Trigonal Ga2SSe2 from first principles

This crystal was built from Sb2SSe2 (R3m) by replacing Sb by Ga.

Method
r2SCAN+D3(BJ): meta-GGA DFT (our DFT code), gave the structure
rVV10: plane-wave DFT (our DFT code), relaxed for itself
optB88-vdW: plane-wave DFT (VASP), at the r2SCAN+D3(BJ) geometry

Computing times, on virtual CPUs of a shared AMD EPYC server
Method | k-points | One run
r2SCAN+D3(BJ) (our DFT code) | 11×11×11 | 2 min on 1 CPU
r2SCAN+D3(BJ) (VASP) | 11×11×11 | not given
rVV10 (our DFT code) | 11×11×11 | 96 s on 1 CPU
optB88-vdW (VASP) | 11×11×11 | not given
r2SCAN+rVV10 (VASP) | 11×11×11 | not given
r2SCAN-L (VASP) | 11×11×11 | not given
One run is the wall time to compute the 5-atom cell from scratch, at fixed geometry with those k-points, plus any analysis of its bands, orbitals and charges, which differs between methods.

A machine-learned potential finds that this structure, once disturbed, distorts and gains at least 43 meV per atom. The formation energy's elemental references include the S8 molecule. The density of states is a broadened average over interpolated bands, and can be 20% or more from the value at the Fermi level itself.

Structure
data_Ga2SSe2
_symmetry_space_group_name_H-M 'R3m'
_symmetry_Int_Tables_number 160
_cell_length_a 3.64
_cell_length_b 3.64
_cell_length_c 27.005
_cell_angle_alpha 90
_cell_angle_beta 90
_cell_angle_gamma 120
loop_
_atom_site_label
_atom_site_fract_x
_atom_site_fract_y
_atom_site_fract_z
S1 0 0 0.8306
Se1 0 0 0.3832
Se2 0 0 0.604
Ga1 0 0 0.0034
Ga2 0 0 0.2044

Properties
Formation energy (eV/atom): r2SCAN+D3(BJ) gives −0.594, rVV10 gives −0.463
Volume per atom (Å³): r2SCAN+D3(BJ) gives 20.66, rVV10 gives 21.66
Density of states at E_F (states/eV per atom): r2SCAN+D3(BJ) gives 0.16, rVV10 gives 0.30, optB88-vdW gives 0.25

It has no band gap in r2SCAN+D3(BJ), and the states at the Fermi level are mainly Se p.